Relaxed structures: Li2Si

One point defect at a time was put into Li2Si: Li vacancy (13-fold site); Si-on-Li antisite (13-fold site); Si vacancy. The perfect cell has 24 atoms. Its lattice was held, and the atoms relaxed.

Li2Si (R-3m), relaxed in PBEsol (VASP):
{"group": "R-3m", "cell": {"a": 4.304, "c": 18.355}, "sites": [["Li", "6c", 0, 0, 0.2052], ["Li", "6c", 0, 0, 0.3551], ["Si", "6c", 0, 0, 0.0619]]}

A neutral Li vacancy (13-fold site) in Li2Si (R-3m), 24-atom cell, relaxed in PBEsol (VASP):
{"group": "R3m", "cell": {"a": 8.607, "c": 18.355}, "sites": [["Li", "3a", 0, 0, 0.1488], ["Li", "3a", 0, 0, 0.2954], ["Li", "3a", 0, 0, 0.7157], ["Li", "9b", 0.0002, 0.5001, 0.8536], ["Li", "9b", 0.0017, 0.5008, 0.7032], ["Li", "9b", 0.0062, 0.5031, 0.295], ["Li", "9b", 0.1761, 0.3522, 0.48], ["Si", "3a", 0, 0, 0.4396], ["Si", "3a", 0, 0, 0.5627], ["Si", "9b", 0.0128, 0.5064, 0.5588], ["Si", "9b", 0.1733, 0.3466, 0.7702]]}

A neutral Si-on-Li antisite (13-fold site) in Li2Si (R-3m), 24-atom cell, relaxed in PBEsol (VASP):
{"group": "R3m", "cell": {"a": 8.607, "c": 18.355}, "sites": [["Li", "3a", 0, 0, 0.0811], ["Li", "3a", 0, 0, 0.2851], ["Li", "3a", 0, 0, 0.7169], ["Li", "9b", 0.0172, 0.5086, 0.8514], ["Li", "9b", 0.0234, 0.5117, 0.297], ["Li", "9b", 0.17, 0.34, 0.0352], ["Li", "9b", 0.1733, 0.3465, 0.4806], ["Si", "3a", 0, 0, 0.4359], ["Si", "3a", 0, 0, 0.5587], ["Si", "3a", 0, 0, 0.94], ["Si", "9b", 0.0291, 0.5145, 0.5603], ["Si", "9b", 0.1679, 0.3358, 0.7696]]}

A neutral Si vacancy in Li2Si (R-3m), 24-atom cell, relaxed in PBEsol (VASP):
{"group": "R3m", "cell": {"a": 8.607, "c": 18.355}, "sites": [["Li", "3a", 0, 0, 0.1938], ["Li", "3a", 0, 0, 0.3434], ["Li", "3a", 0, 0, 0.6402], ["Li", "3a", 0, 0, 0.7916], ["Li", "9b", 0.1682, 0.3365, 0.9717], ["Li", "9b", 0.1792, 0.3585, 0.6978], ["Li", "9b", 0.1831, 0.3662, 0.5448], ["Li", "9b", 0.2056, 0.4112, 0.1321], ["Si", "3a", 0, 0, 0.9562], ["Si", "9b", 0.0021, 0.5011, 0.9334], ["Si", "9b", 0.1675, 0.3351, 0.3912]]}
